CsRbKP (F-43m)

CsRbKP was derived from CsRbKSb (F-43m) by replacing Sb by P.

We optimised the atoms and lattice with plane-wave r2SCAN in VASP, keeping the symmetry. We then ran the hybrid HSE06 (VASP) on the result. For comparison we relaxed it with PBEsol (VASP) and the machine-learned potential PET-MAD-S 1.6+D3(BJ).

Computing times, on virtual CPUs of a shared Intel Xeon server
Method | k-points | One run
r2SCAN (VASP) | 6×6×6 | not given
PBEsol (VASP) | 6×6×6 | not given
TASK (GPAW) | 6×6×6 | 40 s on 2 CPUs
r2SCAN+D3(BJ) (GPAW) | 6×6×6 | 51 s on 2 CPUs
r2SCANh (VASP) | 3×3×3 | not given
HSE06 (VASP) | 3×3×3 | not given
PET-MAD-S 1.6+D3(BJ) | n/a | under 1 s on 1 CPU
One run is the wall time to compute the 4-atom cell from scratch, at fixed geometry with those k-points, plus any analysis of its bands, orbitals and charges, which differs between methods.

A machine-learned potential finds that this structure, once disturbed, distorts and gains at least 20 meV per atom. The formation energy's elemental references include orthorhombic P.

The crystal is cubic, F-43m (No. 216), with a = 8.280 Å. Its sites are K 4d (1/4, 1/4, 3/4); Rb 4c (1/4, 1/4, 1/4); P 4b (0, 0, 1/2); Cs 4a (0, 0, 0).

At 0 K, PBEsol finds no imaginary vibration at the zone centre, though PET-MAD-S 1.6+D3(BJ) finds it unstable, with imaginary vibration in a supercell of 32 atoms (down to 29i cm⁻¹).

Property | r2SCAN | HSE06 | PBEsol | PET-MAD-S 1.6+D3(BJ)
Band gap (eV) | 1.57 | 1.71 | 1.08 | n/a
Formation energy (eV/atom) | −0.286 | n/a | −0.162 | −0.327
Volume per atom (Å³) | 35.48 | n/a | 34.22 | 34.27
Bulk modulus (GPa) | n/a | n/a | 16 | 19
Harmonic-mean electron mass (m_e) | 0.200 | n/a | 0.161 | n/a
Harmonic-mean hole mass (m_e) | 0.98 | n/a | 0.84 | n/a
Shear modulus (GPa) | n/a | n/a | 7 | 2
Debye temperature from elasticity (K) | n/a | n/a | 149 | 86

In r2SCAN the gap is indirect; the valence edge is mainly P p; the conduction edge is mainly P s and Cs s. TASK in the program GPAW disagrees on the band gap, giving 2.88 eV.